Relaxed structures: LiAgClBr

Biaxial strain was applied to LiAgClBr in the (100) plane. Positive strain is tensile. Indices refer to the conventional cell of the ordered crystal (P4/mmm). The atoms and the rest of the lattice relaxed, so that the only stress is the imposed one.

LiAgClBr (P4/mmm), -2.4% biaxial strain in the (100) plane, relaxed in PBE (GPAW):
{"group": "Pmmm", "cell": {"a": 3.861, "b": 4.07, "c": 5.472}, "sites": [["Ag", "1h", 0.5, 0.5, 0.5], ["Br", "1f", 0.5, 0.5, 0], ["Cl", "1c", 0, 0, 0.5], ["Li", "1a", 0, 0, 0]]}

LiAgClBr (P4/mmm), -1.2% biaxial strain in the (100) plane, relaxed in PBE (GPAW) (doubtful):
{"group": "Pmmm", "cell": {"a": 3.908, "b": 4.011, "c": 5.539}, "sites": [["Ag", "1h", 0.5, 0.5, 0.5], ["Br", "1f", 0.5, 0.5, 0], ["Cl", "1c", 0, 0, 0.5], ["Li", "1a", 0, 0, 0]]}

LiAgClBr (P4/mmm), +1.2% biaxial strain in the (100) plane, relaxed in PBE (GPAW):
{"group": "Pmmm", "cell": {"a": 3.906, "b": 4.003, "c": 5.674}, "sites": [["Ag", "1h", 0.5, 0.5, 0.5], ["Br", "1f", 0.5, 0.5, 0], ["Cl", "1c", 0, 0, 0.5], ["Li", "1a", 0, 0, 0]]}

LiAgClBr (P4/mmm), +2.4% biaxial strain in the (100) plane, relaxed in PBE (GPAW):
{"group": "Pmmm", "cell": {"a": 3.859, "b": 4.051, "c": 5.741}, "sites": [["Ag", "1h", 0.5, 0.5, 0.5], ["Br", "1f", 0.5, 0.5, 0], ["Cl", "1c", 0, 0, 0.5], ["Li", "1a", 0, 0, 0]]}

LiAgClBr (P4/mmm), +2.4% biaxial strain in the (100) plane, other dimensions held, relaxed in PBE (GPAW):
{"group": "Pmmm", "cell": {"a": 3.956, "b": 4.051, "c": 5.741}, "sites": [["Ag", "1h", 0.5, 0.5, 0.5], ["Br", "1f", 0.5, 0.5, 0], ["Cl", "1c", 0, 0, 0.5], ["Li", "1a", 0, 0, 0]]}
